Monoclinic Cd2HgZn2S5 from first principles

The starting structure is that of CdS (F-43m), with 2/5 of the Cd replaced by Zn and 1/5 of the Cd replaced by Hg in one ordered arrangement.

How was it computed?
The geometry is from PBE (GPAW, 550 eV cutoff) under symmetry constraints. Values from the machine-learned potential PET-MAD-S 1.6 follow a separate relaxation.

Computing times, on virtual CPUs of a shared server
Method | k-points | One run
PBE (GPAW) | 7×7×7 | 6.3 min on 8 CPUs
PET-MAD-S 1.6 | n/a | under 1 s on 1 CPU
One run is the wall time to compute the 10-atom cell from scratch, at fixed geometry with those k-points, plus any analysis of its bands, orbitals and charges, which differs between methods.

Spin-orbit coupling is left out of the properties listed below, though the crystal holds Hg. The formation energy's elemental references include the S8 molecule.

Where are the atoms?
The crystal is monoclinic (Cm). Its primitive cell in JSON:
{"lattice_angstrom": [[-4.037, 0.0, 0.0], [2.0185, -3.248, 5.8676], [2.0185, 6.7215, 5.8689]], "species": ["S", "S", "S", "S", "S", "Zn", "Zn", "Cd", "Cd", "Hg"], "fractional": [[0.3985, 0.9319, 0.8651], [0.6173, 0.5632, 0.6715], [0.8091, 0.1667, 0.4516], [0.995, 0.7586, 0.2313], [0.1804, 0.3343, 0.0265], [0.9932, 0.9922, 0.9942], [0.2043, 0.6029, 0.8058], [0.4098, 0.2037, 0.6158], [0.7907, 0.3961, 0.1853], [0.6016, 0.8004, 0.4029]]}

What does the calculation predict?
Method | Band gap (eV) | Formation energy (eV/atom) | Volume per atom (Å³) | Bulk modulus (GPa)
PBE | 0.90 | −0.616 | 23.62 | n/a
PET-MAD-S 1.6 | n/a | −0.772 | 22.98 | 64

In PBE the gap is direct; the valence edge is mainly S p.

What is known of its stability?
At 0 K, PET-MAD-S 1.6 finds no imaginary vibration in a supercell of 80 atoms.